Crystal record: Sr2AuGe (Amm2)

Sr2AuGe was built from Sr2IrGe (Amm2) by replacing Ir by Au.

Method
Structure relaxed by r2SCAN in our DFT code. Relaxed separately: PBEsol (our DFT code).

Computing times, on virtual CPUs of a shared AMD EPYC server
Method | k-points | One run
r2SCAN (our DFT code) | 9×9×9 | 77 s on 1 CPU
PBEsol (our DFT code) | 9×9×9 | 53 s on 1 CPU
rSCAN (VASP) | 9×9×9 | not given
OFR2 (VASP) | 9×9×9 | not given
HSE06 (our DFT code) | 7×7×7 | 73 s on 4 CPUs
One run is the wall time to compute the 4-atom cell from scratch, at fixed geometry with those k-points, plus any analysis of its bands, orbitals and charges, which differs between methods.

The plasma energy is the unscreened one, from the bands' slopes on the Fermi surface, which was sampled on a fine grid of its own, and not on the k-mesh. It is not the plasmon's energy, which is shifted by transitions between bands. Among metals that have been measured, Drude fits to optical data mostly come within 10% of such values for simple and noble metals. They are up to about 40% lower for transition metals and their compounds, and lower still for strongly correlated ones. The mean over directions is a root mean square. Spin-orbit coupling can matter with Au: in tests on metals with 5d elements, it lowered the plasma energy by 5% typically and 17% at most. The resistivity is only the part that phonons cause in a perfect, ordered crystal, by the Boltzmann equation with harmonic phonons and no thermal expansion. In tests, half of 74 compounds measured 1.1 to 2 times r2SCAN's value, or 1.2 to 2.1 times PBEsol's, in part from their defects. A quarter measured more, carbides often several times as much, and a few about a third less than was computed. Spin-orbit coupling is left out, and can matter with Au: in tests with Ta, W, Re, Ir and Pt, leaving it out put the resistivity 4 to 36% low. The mean over directions is the inverse of the mean conductivity, and is near a polycrystal's value.

Structure
The crystal is orthorhombic (Amm2). Its primitive cell in fractional coordinates:
a, b, c = 4.611, 5.929, 5.929 Å; α, β, γ = 47.06°, 90°, 90°
Ge 0.5 0.4126 0.4126
Sr 0 0.997 0.997
Sr 0.5 0.713 0.713
Au 0 0.296 0.296

Properties
Formation energy (eV/atom): r2SCAN gives −0.691, PBEsol gives −0.625
Volume per atom (Å³): r2SCAN gives 29.67, PBEsol gives 28.74
Resistivity from phonons at 300 K (mean over directions), in μΩ cm: r2SCAN gives 65.0, PBEsol gives 50.7
Drude plasma energy (mean over directions), in eV: r2SCAN gives 2.81, PBEsol gives 2.97

It has no band gap in r2SCAN. It has none in HSE06 either.

Stability
At 0 K, r2SCAN finds no imaginary vibration in a supercell of 108 atoms.